Relaxed structures from a DFT study of interstitial Cl in La2O3 (P-3m1)

They can include metastable forms and reference structures, such as a clean host or a free molecule. Learned potentials proposed many of the starting structures, and made any amorphous part.

A periodic cell (ClLa24O36, charge -1), relaxed in r2SCAN:
61
Lattice="7.8705 0 -6.1266 -3.9353 6.8161 -6.1266 3.9353 6.8161 6.1266" pbc="T T T"
O 1.956 5.674 -8.283
O 3.899 9.108 -8.277
O 5.765 5.561 -8.212
La 5.844 7.958 -7.694
La 3.875 4.479 -7.628
La 1.953 7.929 -7.606
O 0.003 6.831 -6.235
O 5.887 3.32 -6.141
O 3.925 6.81 -6.141
O 7.867 6.825 -6.073
O 5.826 10.299 -6.139
La 7.779 2.29 -4.658
La 5.916 5.716 -4.688
La 7.886 9.072 -4.688
La 3.989 9.169 -4.659
La 3.939 2.268 -4.616
La -2.008 5.627 -4.601
La 2.035 5.686 -4.604
La -0.034 9.154 -4.608
La 5.889 12.505 -4.613
O 0.04 4.364 -4.067
O -2.157 8.015 -4.061
O 2.114 8.085 -4.062
O 3.972 4.546 -4.001
O 7.86 4.553 -4.011
O 5.907 7.971 -4.009
O 7.843 11.339 -3.994
O 5.873 1.115 -3.92
O 3.924 11.406 -3.917
Cl -0.001 6.823 -3.097
O 0.011 2.247 -2.151
O 3.952 2.28 -2.165
O 5.938 5.715 -2.246
O 9.796 5.704 -2.248
O 7.877 9.052 -2.245
O 1.961 12.519 -2.158
O 2.142 5.629 -2.083
O 3.958 9.123 -2.149
O -0.042 9.278 -2.086
La 0.026 4.505 -1.565
La 1.991 8.011 -1.566
La 2.005 1.148 -1.478
La 4.029 4.538 -1.507
La 7.872 4.567 -1.549
La 5.914 7.953 -1.549
La 9.827 7.952 -1.548
La 3.913 11.396 -1.476
La -0.035 11.456 -1.504
O 1.993 3.407 -0.009
O 5.894 3.505 -0.007
O 7.87 6.821 -0.022
O 11.723 6.776 -0.011
O 4.026 6.854 -0.014
O 1.955 10.249 -0.01
O 5.984 10.183 -0.013
La 1.939 5.685 1.438
La 5.907 5.694 1.511
La 3.972 9.01 1.469
O 3.921 4.586 2.13
O 1.973 7.95 2.117
O 5.942 7.946 2.205

A periodic cell (ClLa24O36, charge +1, atomic moments summing to 1.8 μB), relaxed in r2SCAN:
61
Lattice="7.8705 0 -6.1266 -3.9353 6.8161 -6.1266 3.9353 6.8161 6.1266" pbc="T T T"
O 6.023 5.629 -8.185
O 3.997 9.144 -8.237
O 1.975 5.666 -8.097
La 5.951 7.938 -7.587
La 2.061 7.972 -7.576
La 3.997 4.553 -7.549
O 5.958 3.321 -6.139
O 2.014 3.382 -6.086
Cl -3.807 6.822 -6.107
O -0.038 6.825 -6.101
O 4.01 6.842 -6.137
O 6.096 10.089 -6.141
La -0.016 9.033 -4.653
La 4.049 2.298 -4.615
La 2.048 5.663 -4.636
La 5.953 5.764 -4.63
La 3.942 9.111 -4.623
La 7.898 9.14 -4.647
La 7.924 2.392 -4.49
La -1.793 5.617 -4.453
La 5.938 12.414 -4.358
O 4.016 4.574 -3.993
O 7.896 4.613 -3.96
O 2.003 7.94 -4.028
O 5.907 8.003 -3.979
O 6.001 1.105 -3.877
O 0.129 4.503 -3.916
O -1.966 7.926 -3.895
O 3.925 11.373 -3.91
O 7.965 11.409 -3.843
O 9.93 5.717 -2.368
O 0.093 2.24 -2.2
O 4.074 2.331 -2.167
O 2.047 5.679 -2.168
O 5.935 5.741 -2.214
O 0.052 9.018 -2.237
O 3.898 9.13 -2.178
O 7.864 9.138 -2.201
O 1.926 12.507 -2.183
La 2.15 1.196 -1.603
La 9.835 8.108 -1.643
La 0.003 11.215 -1.587
La 0.124 4.486 -1.468
La 4.031 4.59 -1.524
La 7.846 4.58 -1.5
La 1.997 7.934 -1.539
La 5.877 8.035 -1.548
La 3.86 11.377 -1.444
O 9.29 6.109 -0.397
O 1.98 3.39 -0.013
O 5.986 3.482 -0.036
O 3.959 6.827 0.023
O 0.091 6.85 0.019
O 1.97 10.29 -0.021
O 7.448 7.054 0.082
La 2.002 5.746 1.411
La 5.869 5.668 1.542
La 4.048 9.067 1.486
O 3.91 4.484 2.124
O 2.02 8.022 2.104
O 6.008 7.972 2.183

A periodic cell (ClLa24O36, charge +3), relaxed in r2SCAN:
61
Lattice="7.8705 0 -6.1266 -3.9353 6.8161 -6.1266 3.9353 6.8161 6.1266" pbc="T T T"
O 6.025 5.602 -8.209
O 4.016 9.115 -8.239
O 1.988 5.621 -8.127
La 2.062 7.942 -7.58
La 5.929 7.881 -7.609
La 4.014 4.53 -7.539
O 4.008 6.816 -6.161
O 5.983 3.31 -6.123
O 2.076 3.371 -6.069
O -0.029 6.833 -6.147
O 6.014 10.292 -6.13
La -0.022 8.992 -4.652
La 3.919 9.128 -4.657
La 7.898 9.143 -4.69
La 4.127 2.346 -4.578
La 2.086 5.664 -4.617
La 6.001 5.765 -4.628
La 7.923 2.374 -4.504
La -1.803 5.576 -4.474
La 5.926 12.371 -4.359
O 4.061 4.602 -3.957
O 2.005 7.935 -4.005
O 5.903 8.032 -4.028
O 6.015 1.068 -3.855
O 0.153 4.513 -3.944
O 7.93 4.593 -3.945
O -1.977 7.874 -3.921
O 3.908 11.375 -3.888
O 7.951 11.383 -3.851
O 0.157 2.247 -2.255
O 9.918 5.765 -2.292
O 4.098 2.345 -2.164
O 2.081 5.675 -2.153
O 6.014 5.772 -2.194
O 0.02 8.97 -2.212
O 3.913 9.128 -2.174
O 7.867 9.103 -2.234
O 1.902 12.501 -2.171
La 9.898 8.134 -1.744
La 2.18 1.194 -1.605
La 5.868 8.056 -1.597
La -0.025 11.195 -1.611
La 0.143 4.489 -1.475
La 7.932 4.541 -1.529
La 4.089 4.596 -1.5
La 1.992 7.938 -1.523
La 3.853 11.397 -1.437
O 8.699 6.549 -0.197
O 1.97 3.339 -0.019
O 6.011 3.478 -0.008
O 0.082 6.817 0.023
O 4.032 6.8 0.033
O 1.952 10.29 -0.049
Cl 0.03 13.609 -0.004
O 7.422 7.067 0.195
La 4.109 9.07 1.448
La 2.01 5.728 1.46
La 5.821 5.604 1.565
O 2.041 8.04 2.034
O 3.884 4.435 2.122
O 6.067 7.943 2.165

A periodic cell (ClLa24O36, atomic moments summing to 0.9 μB), relaxed in r2SCAN:
61
Lattice="7.8705 0 -6.1266 -3.9353 6.8161 -6.1266 3.9353 6.8161 6.1266" pbc="T T T"
O 4.036 9.147 -8.27
O 6.02 5.626 -8.199
O 1.992 5.665 -8.093
La 4.008 4.537 -7.557
La 5.962 7.925 -7.594
La 2.102 7.978 -7.578
O 4.022 6.841 -6.151
O 2.126 10.245 -6.179
O 6.07 10.172 -6.166
O 1.989 3.41 -6.078
O 5.924 3.358 -6.104
Cl -3.862 6.774 -6.111
O -0.026 6.782 -6.065
La 0.009 8.986 -4.679
La 7.895 9.148 -4.684
La 4.038 2.276 -4.598
La 2.058 5.633 -4.626
La 5.959 5.759 -4.637
La 3.925 9.122 -4.639
La 7.92 2.393 -4.509
La -1.782 5.591 -4.463
La 5.935 12.398 -4.36
O 4.026 4.573 -3.954
O 7.918 4.618 -4.002
O 2.015 7.902 -4.01
O 5.902 8.015 -4.025
O 6.016 1.111 -3.854
O 0.141 4.497 -3.872
O -1.967 7.904 -3.926
O 3.924 11.373 -3.896
O 7.985 11.392 -3.854
O 10.029 5.659 -2.441
O 0.057 8.995 -2.261
O 5.983 5.736 -2.216
O 3.864 9.14 -2.193
O 7.858 9.131 -2.236
O 1.942 12.523 -2.178
O 0.038 2.233 -2.149
O 4.088 2.323 -2.124
O 2.069 5.651 -2.124
La 9.79 8.003 -1.673
La 0.019 11.219 -1.682
La 2.136 1.221 -1.562
La 5.848 8.046 -1.578
La 4.091 4.582 -1.502
La 7.973 4.616 -1.532
La 2.001 7.913 -1.519
La 0.106 4.477 -1.441
La 3.884 11.38 -1.442
O 8.992 6.304 -0.237
O 1.973 3.339 -0.009
O 3.988 6.847 0.009
O 0.05 6.867 -0.017
O 2.008 10.298 0.003
O 7.21 7.242 0.167
La 2.059 5.705 1.406
La 5.918 5.725 1.533
La 4.033 9.069 1.511
O 4.004 4.435 2.021
O 1.997 8 2.064
O 5.957 8.036 2.294

A periodic cell (ClLa24O36, charge +2, atomic moments summing to 0.9 μB), relaxed in r2SCAN:
61
Lattice="7.8705 0 -6.1266 -3.9353 6.8161 -6.1266 3.9353 6.8161 6.1266" pbc="T T T"
O 6.028 5.596 -8.207
O 4.012 9.112 -8.245
O 1.986 5.624 -8.131
La 2.061 7.937 -7.584
La 5.933 7.874 -7.61
La 4.006 4.529 -7.548
O 4.007 6.816 -6.156
O 5.992 3.313 -6.127
O 2.077 3.367 -6.084
O -0.022 6.831 -6.145
O 6.004 10.277 -6.126
La 7.905 9.134 -4.684
La 4.119 2.36 -4.579
La 2.078 5.665 -4.62
La 5.999 5.772 -4.619
La -0.031 8.992 -4.65
La 3.912 9.128 -4.641
La 7.927 2.366 -4.512
La -1.803 5.581 -4.481
La 5.945 12.36 -4.35
O 0.146 4.509 -3.954
O 4.061 4.604 -3.96
O 1.998 7.938 -4.006
O 5.902 8.033 -4.02
O 6.001 1.068 -3.865
O 7.923 4.583 -3.938
O -1.98 7.874 -3.918
O 3.911 11.391 -3.901
O 7.966 11.373 -3.852
O 0.165 2.252 -2.265
O 9.91 5.763 -2.27
O 4.096 2.351 -2.162
O 2.076 5.679 -2.152
O 6.016 5.77 -2.177
O 0.017 8.978 -2.204
O 3.903 9.134 -2.169
O 7.883 9.093 -2.224
O 1.899 12.503 -2.174
La 9.919 8.143 -1.76
La 2.176 1.193 -1.605
La 5.86 8.066 -1.605
La -0.019 11.2 -1.6
La 0.158 4.493 -1.482
La 7.925 4.524 -1.525
La 4.074 4.608 -1.495
La 1.992 7.933 -1.523
La 3.85 11.397 -1.442
O 8.711 6.558 -0.204
O 1.97 3.35 -0.008
O 6.004 3.471 -0.007
O 0.07 6.816 0.035
O 4.025 6.803 0.027
O 1.95 10.293 -0.047
Cl 0.025 13.611 -0.004
O 7.437 7.056 0.178
La 4.13 9.067 1.437
La 2.001 5.731 1.464
La 5.811 5.606 1.577
O 2.054 8.043 2.026
O 3.879 4.437 2.132
O 6.085 7.938 2.153

A periodic cell (ClLa24O36, atomic moments summing to 0.9 μB), relaxed in r2SCAN:
61
Lattice="7.8705 0 -6.1266 -3.9353 6.8161 -6.1266 3.9353 6.8161 6.1266" pbc="T T T"
O 5.647 5.665 -8.51
O 1.947 5.744 -8.354
O 3.825 9.043 -8.38
La 3.83 4.409 -7.786
La 5.891 8.023 -7.822
La 1.767 8.049 -7.75
O 6.796 6.453 -6.324
O 1.923 3.492 -6.057
O 5.731 3.451 -6.112
O 0.03 6.839 -6.142
Cl 3.832 6.806 -6.126
O 1.935 10.138 -6.095
O 5.728 10.082 -6.136
O 7.788 0.018 -6.041
La 7.827 2.279 -4.656
La -2.128 5.653 -4.686
La 3.782 2.358 -4.64
La 7.77 8.942 -4.589
La 0.046 9.099 -4.643
La 5.83 12.565 -4.638
La 1.745 5.638 -4.477
La 3.936 9.224 -4.486
La 5.845 5.535 -4.391
O -1.984 7.982 -4.087
O 7.716 11.247 -4.083
O 5.776 1.212 -4.028
O -0.176 4.525 -3.906
O 7.875 4.518 -3.879
O 2.007 7.949 -3.941
O 3.88 11.454 -3.9
O 3.768 4.591 -3.85
O 5.792 7.864 -3.833
O 3.787 2.338 -2.184
O 0.01 9.09 -2.192
O 1.795 5.691 -2.119
O 7.779 8.996 -2.149
O 3.989 9.202 -2.104
O 1.915 12.553 -2.078
O -0.063 2.315 -2.019
O 5.844 5.593 -1.994
O 9.816 5.626 -2.011
La -0.207 4.61 -1.465
La 2.035 8.017 -1.517
La 0.006 11.321 -1.452
La 1.882 1.19 -1.444
La 7.828 4.462 -1.422
La 3.764 4.585 -1.418
La 5.832 7.884 -1.425
La 9.778 7.939 -1.402
La 3.919 11.444 -1.439
O 3.929 6.827 0.036
O 1.952 10.24 -0.01
O 1.999 3.461 0.068
O 7.765 6.823 0.068
O 0.8 7.157 0.276
La 5.863 5.745 1.552
La 3.812 9.091 1.582
La 1.992 5.656 1.655
O 3.981 4.536 2.248
O 5.789 7.991 2.227
O 1.988 7.965 2.41

A periodic cell (ClLa24O36, charge -1), relaxed in r2SCAN:
61
Lattice="7.8705 0 -6.1266 -3.9353 6.8161 -6.1266 3.9353 6.8161 6.1266" pbc="T T T"
O 3.953 9.242 -8.4
O 5.86 5.683 -8.193
O 1.968 5.688 -8.041
La 2.081 8.044 -7.697
La 3.953 4.48 -7.582
La 5.842 8.029 -7.582
O 6.223 3.242 -6.269
O -0.033 6.942 -6.102
O 3.885 7.263 -6.141
O 2.055 10.254 -6.051
O 5.841 10.302 -6.106
O 7.837 13.602 -6.102
O 7.529 7.114 -5.998
O 4.015 4.62 -5.167
La 1.866 5.787 -5.083
La 7.928 2.303 -4.674
La 5.913 5.817 -4.658
La 4.017 2.302 -4.615
La -2.074 5.719 -4.605
La 7.815 9.105 -4.57
La 5.885 12.489 -4.61
La -0.038 8.998 -4.524
La 3.856 9.091 -4.544
O -0.145 4.661 -4.093
O 5.941 1.119 -3.985
O 7.861 4.646 -4.041
O -1.987 7.908 -3.862
O 7.809 11.376 -3.921
O 1.915 7.704 -3.809
O 5.835 8.028 -3.839
O 3.981 11.37 -3.835
Cl 2.279 4.012 -3.063
O 0.035 2.234 -2.212
O 5.721 5.586 -2.238
O 9.831 5.69 -2.16
O -0.033 9.136 -2.162
O 4.155 2.36 -2.127
O 3.806 9.055 -2.133
O 7.896 9.056 -2.091
O 1.948 12.531 -2.122
La 2.093 1.218 -1.513
La -0.057 4.524 -1.517
La 7.843 4.616 -1.539
La 5.84 7.952 -1.457
La 9.909 7.961 -1.502
La 3.868 11.291 -1.475
La -0.013 11.395 -1.492
La 1.875 8.019 -1.374
La 4.039 4.544 -1.019
O 1.913 5.76 -0.91
O 5.649 10.058 -0.115
O 1.842 10.238 -0.08
O 7.867 6.748 0.038
O 2.075 3.067 0.131
O 4.284 6.916 0.155
La 1.968 5.733 1.505
La 4.041 9.113 1.543
La 5.979 5.742 1.601
O 3.945 4.55 2.07
O 1.979 7.99 2.103
O 6.075 7.97 2.222

A periodic cell (ClLa48O72, charge -1), relaxed in r2SCAN:
121
Lattice="-11.8058 -6.8161 0 0 -13.6322 0 -7.8705 0 12.2532" pbc="T T T"
O -5.806 -16.934 0.035
O -5.868 -10.249 0.005
O -7.857 -6.881 0.028
O -11.767 -6.844 0.021
O -3.921 -6.842 0
O -1.986 -3.384 0.028
O -9.776 -17.367 0.134
O -7.479 -13.523 0.079
O -0.354 -6.666 0.09
La -11.738 -18.219 1.465
La -9.885 -14.787 1.468
La -11.862 -11.383 1.504
La -7.815 -11.41 1.479
La -3.919 -11.332 1.529
La -9.821 -7.992 1.497
La -5.896 -7.973 1.53
La -1.994 -7.899 1.522
La -7.901 -4.614 1.524
La -3.93 -4.468 1.493
La -1.923 -1.131 1.502
La -5.838 -14.695 1.594
O -7.867 -15.89 2.042
O -9.856 -12.526 2.045
O -11.826 -15.909 2.114
O -1.963 -12.486 2.121
O -5.871 -5.701 2.13
O -11.796 -9.1 2.17
O -7.841 -9.126 2.162
O -3.948 -9.089 2.164
O -9.802 -5.778 2.22
O -2.036 -5.647 2.247
O -3.877 -2.205 2.202
O -5.824 -12.441 2.278
O -11.723 -18.197 3.857
O -11.812 -11.379 3.939
O -7.924 -11.438 3.864
O -7.884 -4.498 3.907
O -3.954 -4.432 3.888
O -13.774 -14.759 4.046
O -9.83 -14.784 3.96
O -5.904 -14.777 4.032
O -3.888 -11.342 4.03
O -9.838 -7.994 3.974
O -13.731 -7.942 3.955
O -5.905 -7.954 4.082
La -5.877 -5.594 4.549
La -13.691 -19.291 4.607
La -11.789 -15.955 4.588
La -7.893 -15.892 4.6
La -9.859 -12.518 4.593
La -13.833 -12.44 4.63
La -7.906 -9.198 4.564
La -11.798 -9.111 4.613
La -9.808 -5.709 4.617
La -3.884 -2.227 4.633
La -5.916 -12.459 4.671
La -3.907 -9.108 4.652
O -13.424 -17.222 6.028
O -6.208 -10.362 5.989
O -4.036 -6.44 6.034
O -7.893 -13.636 6.131
O -9.857 -10.302 6.065
O -13.794 -10.21 6.088
O -11.783 -6.792 6.093
O -7.845 -6.691 6.102
O -9.796 -3.402 6.12
O -11.775 -13.617 6.168
O -15.68 -6.783 6.17
O -5.929 -3.497 6.191
O -15.648 -15.876 7.104
La -5.977 -7.88 7.196
La -13.7 -14.734 7.539
La -15.665 -18.213 7.645
La -9.806 -14.743 7.633
La -11.781 -11.373 7.622
La -13.78 -7.957 7.638
La -9.897 -7.901 7.606
La -11.767 -4.517 7.63
La -5.9 -1.149 7.628
La -15.782 -11.39 7.661
La -7.843 -11.304 7.663
La -7.839 -4.559 7.659
O -7.989 -8.952 8.182
O -11.785 -15.862 8.298
O -13.769 -12.496 8.258
O -9.818 -12.486 8.309
O -5.849 -12.546 8.253
O -15.744 -9.088 8.291
O -11.816 -9.102 8.265
O -13.719 -5.699 8.303
O -9.808 -5.656 8.291
O -7.858 -2.27 8.307
O -5.91 -5.902 8.423
Cl -17.423 -16.555 9.19
O -13.944 -14.872 9.947
O -9.831 -14.76 10.096
O -15.746 -11.362 10.107
O -11.788 -11.372 10.058
O -7.913 -11.357 10.124
O -13.764 -7.981 10.078
O -17.692 -7.941 10.078
O -9.869 -7.937 10.052
O -11.792 -4.497 10.101
O -7.85 -4.523 10.094
O -15.539 -18.208 10.186
La -17.646 -19.263 10.71
La -11.831 -15.876 10.717
La -13.761 -12.531 10.716
La -9.839 -12.489 10.747
La -15.733 -9.083 10.745
La -11.795 -9.117 10.738
La -7.938 -9.06 10.741
La -7.855 -2.247 10.743
La -17.715 -12.429 10.829
La -13.684 -5.725 10.763
La -9.841 -5.665 10.754
La -15.625 -15.908 11.168
O -17.723 -14.679 11.272
O -11.866 -13.65 12.202
O -17.697 -10.207 12.212
O -9.838 -10.171 12.178

A periodic cell (ClLa48O72, charge +1, atomic moments summing to 1.8 μB), relaxed in r2SCAN:
121
Lattice="-11.8058 -6.8161 0 0 -13.6322 0 -7.8705 0 12.2532" pbc="T T T"
O -9.849 -17.075 0.02
O -11.801 -13.642 0.031
O -7.891 -13.63 0.031
O -1.961 -10.283 0.004
O -9.875 -10.192 0.011
O -5.917 -10.218 0.025
Cl -11.726 -6.808 0.027
O -7.905 -6.816 0.019
O -3.935 -6.824 0.016
O -1.845 -3.595 0.021
O -4.417 -13.371 0.125
La -9.84 -14.741 1.539
La -11.81 -11.356 1.55
La -5.871 -7.961 1.519
La -1.973 -7.915 1.534
La -7.917 -4.574 1.535
La -3.944 -4.56 1.533
La -5.956 -14.787 1.582
La -7.841 -11.387 1.55
La -3.929 -11.35 1.583
La -11.817 -18.055 1.656
La -9.7 -8.025 1.665
La -1.978 -1.243 1.759
O -7.912 -15.934 2.195
O -11.814 -15.842 2.228
O -9.826 -12.486 2.201
O -1.947 -12.536 2.245
O -7.795 -9.136 2.237
O -3.916 -9.076 2.189
O -9.88 -5.703 2.241
O -5.917 -5.679 2.155
O -1.979 -5.679 2.221
O -3.977 -2.293 2.238
O -5.913 -12.501 2.265
O -11.75 -9.077 2.28
O -11.817 -18.126 4.027
O -13.782 -14.755 3.986
O -9.838 -14.753 4.002
O -5.939 -14.785 4.02
O -11.814 -11.36 4.019
O -7.864 -11.377 4.017
O -3.927 -11.353 4.01
O -9.771 -7.974 4.039
O -5.885 -7.946 3.961
O -7.885 -4.566 3.977
O -3.952 -4.552 3.978
O -13.786 -7.995 4.134
La -7.9 -15.934 4.643
La -9.839 -12.48 4.644
La -3.931 -9.07 4.646
La -5.908 -5.696 4.623
La -13.774 -19.312 4.681
La -11.822 -15.857 4.681
La -13.796 -12.489 4.654
La -5.891 -12.508 4.676
La -11.756 -9.098 4.714
La -7.809 -9.112 4.695
La -9.851 -5.687 4.667
La -3.987 -2.303 4.704
O -13.793 -17.034 6.148
O -11.821 -13.651 6.149
O -3.948 -13.623 6.142
O -9.836 -10.211 6.145
O -5.9 -10.199 6.136
O -11.774 -6.8 6.122
O -3.954 -6.824 6.133
O -9.837 -3.409 6.134
O -5.904 -3.433 6.14
O -7.888 -13.647 6.188
O -13.799 -10.257 6.176
O -7.836 -6.82 6.159
La -15.692 -18.148 7.603
La -13.783 -14.758 7.643
La -9.847 -14.764 7.56
La -15.776 -11.353 7.643
La -7.871 -11.367 7.626
La -11.865 -11.342 7.602
La -13.801 -7.953 7.637
La -11.78 -4.561 7.632
La -7.862 -4.601 7.604
La -5.937 -1.129 7.644
La -9.831 -7.97 7.662
La -5.896 -7.96 7.66
O -9.879 -12.46 8.247
O -15.736 -15.896 8.313
O -11.813 -15.92 8.277
O -13.818 -12.488 8.282
O -5.855 -12.466 8.26
O -15.771 -9.068 8.298
O -11.826 -9.066 8.284
O -7.865 -9.107 8.315
O -13.751 -5.689 8.287
O -9.833 -5.707 8.296
O -5.896 -5.709 8.315
O -7.891 -2.328 8.277
O -9.785 -14.77 9.909
O -11.874 -11.321 10.03
O -7.855 -4.621 10.04
O -15.659 -18.142 10.06
O -17.705 -14.793 10.117
O -13.774 -14.751 10.069
O -7.848 -11.395 10.058
O -15.813 -11.318 10.093
O -9.84 -7.999 10.112
O -17.761 -7.934 10.065
O -13.8 -7.947 10.097
O -11.786 -4.577 10.083
La -17.578 -19.244 10.636
La -9.916 -12.358 10.631
La -11.867 -15.961 10.712
La -13.857 -12.446 10.718
La -11.843 -9.074 10.747
La -13.739 -5.689 10.748
La -7.871 -2.434 10.675
La -15.714 -15.883 10.762
La -17.713 -12.533 10.765
La -15.79 -9.06 10.754
La -7.858 -9.118 10.761
La -9.825 -5.718 10.765
O -10.476 -14.372 11.855
O -13.74 -17.011 12.231

A periodic cell (ClLa48O72, atomic moments summing to 0.9 μB), relaxed in r2SCAN:
121
Lattice="-11.8058 -6.8161 0 0 -13.6322 0 -7.8705 0 12.2532" pbc="T T T"
O -9.82 -17.06 0.009
O -3.906 -13.676 0.017
O -4.002 -6.815 0.013
O -5.908 -3.459 0.019
La -3.938 -11.459 1.419
La -11.781 -11.342 1.42
La -2.035 -7.976 1.397
La -7.935 -4.521 1.446
La -11.821 -18.194 1.491
La -9.871 -14.758 1.467
La -5.904 -14.819 1.473
La -7.837 -11.336 1.45
La -9.858 -7.94 1.497
La -5.933 -7.949 1.456
La -3.983 -4.577 1.455
La -1.966 -1.171 1.504
O -4.016 -9.199 2.026
O -1.954 -5.66 2.037
O -11.839 -15.912 2.084
O -7.897 -15.884 2.125
O -5.919 -12.556 2.096
O -9.803 -12.474 2.055
O -1.958 -12.539 2.143
O -7.89 -9.073 2.136
O -5.988 -5.67 2.118
O -3.935 -2.312 2.149
O -11.804 -9.089 2.161
O -9.87 -5.68 2.167
O -13.933 -14.828 3.69
O -11.851 -18.183 3.945
O -9.889 -14.756 3.89
O -5.914 -14.819 3.927
O -3.949 -11.466 3.862
O -11.758 -11.352 3.86
O -7.776 -11.32 3.891
O -5.886 -7.935 3.889
O -3.986 -4.606 3.887
O -7.959 -4.498 3.901
O -13.777 -8 3.964
O -9.849 -7.936 3.952
La -13.71 -12.456 4.42
La -3.971 -9.244 4.429
La -11.895 -15.884 4.531
La -9.745 -12.442 4.52
La -6.053 -5.62 4.487
La -13.787 -19.36 4.601
La -7.94 -15.874 4.586
La -5.909 -12.561 4.577
La -11.782 -9.108 4.601
La -7.859 -9.067 4.594
La -9.891 -5.666 4.607
La -3.949 -2.335 4.594
O -12.793 -14.101 5.847
O -13.866 -17.105 6.101
O -7.8 -13.637 6.085
O -3.942 -13.64 6.104
O -13.813 -10.282 6.1
O -9.789 -10.176 6.085
O -5.906 -10.196 6.12
Cl -3.98 -6.853 6.098
O -11.813 -6.826 6.125
O -7.86 -6.82 6.103
O -5.892 -3.451 6.102
O -9.824 -3.42 6.12
O -10.994 -13.213 6.332
La -15.754 -18.159 7.615
La -7.895 -11.379 7.648
La -9.89 -7.974 7.63
La -13.771 -7.924 7.616
La -11.775 -4.554 7.622
La -7.842 -4.56 7.617
La -5.898 -1.107 7.601
La -9.779 -14.768 7.671
La -11.813 -11.415 7.679
La -15.728 -11.251 7.725
La -6.052 -8.035 7.74
La -13.752 -14.909 7.802
O -11.744 -15.935 8.333
O -5.909 -12.484 8.273
O -11.835 -9.111 8.28
O -7.966 -9.123 8.348
O -15.733 -9.036 8.298
O -13.766 -5.667 8.272
O -9.826 -5.699 8.274
O -5.872 -5.719 8.305
O -7.813 -2.296 8.277
O -15.821 -15.9 8.355
O -13.816 -12.547 8.357
O -9.762 -12.454 8.463
O -17.708 -7.935 10.042
O -15.736 -18.176 10.076
O -17.783 -14.804 10.123
O -9.803 -14.785 10.102
O -11.836 -11.387 10.127
O -7.829 -11.351 10.126
O -15.764 -11.317 10.098
O -9.899 -7.959 10.108
O -13.778 -7.94 10.064
O -11.792 -4.565 10.078
O -7.866 -4.558 10.063
O -13.754 -14.835 10.206
La -17.703 -19.318 10.729
La -17.711 -12.516 10.742
La -11.858 -9.119 10.733
La -13.776 -5.671 10.722
La -9.822 -5.687 10.725
La -7.836 -2.277 10.729
La -15.784 -15.916 10.782
La -11.74 -15.93 10.786
La -13.812 -12.523 10.757
La -9.811 -12.505 10.78
La -7.937 -9.115 10.794
La -15.759 -9.047 10.758
O -15.768 -13.64 12.17
O -9.84 -10.265 12.22
O -17.736 -10.179 12.215
O -13.842 -10.239 12.203
O -19.648 -6.834 12.25
O -15.776 -6.826 12.218
O -7.881 -6.807 12.208
O -9.829 -3.393 12.215

A periodic cell (ClLa48O72, charge +2, atomic moments summing to 0.9 μB), relaxed in r2SCAN:
121
Lattice="-11.8058 -6.8161 0 0 -13.6322 0 -7.8705 0 12.2532" pbc="T T T"
O -9.884 -17.073 0.006
O -5.891 -17.006 0.002
O -11.81 -13.631 0.02
O -7.883 -13.634 0.035
O -1.973 -10.287 0.008
O -5.905 -10.228 0.005
O -4.464 -13.405 0.196
La -9.874 -14.737 1.535
La -11.8 -11.352 1.529
La -7.832 -11.395 1.534
La -5.887 -7.951 1.505
La -1.98 -7.888 1.515
La -7.953 -4.587 1.52
La -3.986 -4.54 1.51
La -11.845 -18.05 1.633
La -6.051 -14.849 1.616
La -3.906 -11.286 1.591
La -9.721 -8.028 1.618
La -1.986 -1.288 1.747
O -5.942 -5.677 2.138
O -7.981 -15.959 2.21
O -11.837 -15.837 2.216
O -1.981 -12.559 2.234
O -9.831 -12.476 2.185
O -5.885 -12.525 2.221
O -7.812 -9.135 2.199
O -3.922 -9.053 2.18
O -9.917 -5.712 2.194
O -1.991 -5.639 2.158
O -4.01 -2.262 2.221
O -11.76 -9.082 2.252
O -5.898 -7.942 3.94
O -3.972 -4.54 3.946
O -11.847 -18.126 4.005
O -5.986 -14.804 4.016
O -13.792 -14.729 3.96
O -9.865 -14.738 4.003
O -11.815 -11.364 3.993
O -7.851 -11.382 3.992
O -3.931 -11.323 3.99
O -9.782 -7.973 3.993
O -7.914 -4.578 3.962
O -13.793 -8.016 4.08
La -13.813 -12.473 4.615
La -9.836 -12.474 4.64
La -5.883 -12.515 4.641
La -3.938 -9.041 4.646
La -9.879 -5.694 4.634
La -5.931 -5.691 4.605
La -13.794 -19.327 4.657
La -7.948 -15.95 4.666
La -11.841 -15.853 4.674
La -11.754 -9.099 4.694
La -7.823 -9.101 4.663
La -4.008 -2.299 4.69
O -13.796 -17.012 6.145
O -3.953 -13.628 6.09
O -9.84 -10.186 6.108
O -5.9 -10.187 6.136
O -11.796 -6.814 6.095
O -7.855 -6.82 6.143
O -3.966 -6.811 6.121
O -9.856 -3.426 6.121
O -5.913 -3.447 6.124
O -11.858 -13.64 6.167
O -7.875 -13.633 6.184
O -13.809 -10.261 6.159
La -15.689 -18.126 7.598
La -9.844 -14.753 7.604
La -13.766 -14.747 7.647
La -15.81 -11.346 7.615
La -11.892 -11.344 7.576
La -7.834 -11.339 7.576
La -13.808 -7.958 7.628
La -11.792 -4.568 7.607
La -7.889 -4.614 7.593
La -5.946 -1.117 7.625
La -9.835 -7.982 7.651
La -5.895 -7.948 7.653
O -5.84 -12.46 8.244
O -9.865 -12.425 8.188
O -7.893 -2.333 8.245
O -15.72 -15.871 8.32
O -11.799 -15.933 8.281
O -13.852 -12.474 8.286
O -15.786 -9.062 8.282
O -11.837 -9.081 8.279
O -7.863 -9.089 8.304
O -13.764 -5.693 8.272
O -9.858 -5.723 8.295
O -5.921 -5.699 8.318
O -9.814 -14.719 9.991
O -11.885 -11.356 10.031
O -7.818 -11.369 10.013
O -7.901 -4.623 10.047
O -15.669 -18.127 10.058
O -17.697 -14.781 10.119
O -13.721 -14.724 10.101
O -15.829 -11.312 10.086
O -13.814 -7.952 10.086
O -9.85 -8.002 10.111
O -17.781 -7.915 10.053
O -11.795 -4.58 10.073
La -9.861 -12.324 10.52
La -17.584 -19.234 10.632
La -7.899 -2.412 10.629
La -11.796 -15.984 10.677
La -13.906 -12.412 10.679
La -11.858 -9.083 10.735
La -7.846 -9.105 10.748
La -15.818 -9.04 10.734
La -13.757 -5.692 10.733
La -9.852 -5.743 10.747
La -15.695 -15.866 10.755
La -17.745 -12.52 10.759
O -11.088 -13.914 12.053
O -17.765 -10.194 12.25
O -15.792 -6.814 12.24
O -11.827 -6.821 12.243
Cl -7.904 -13.634 12.25
O -9.808 -3.388 12.25
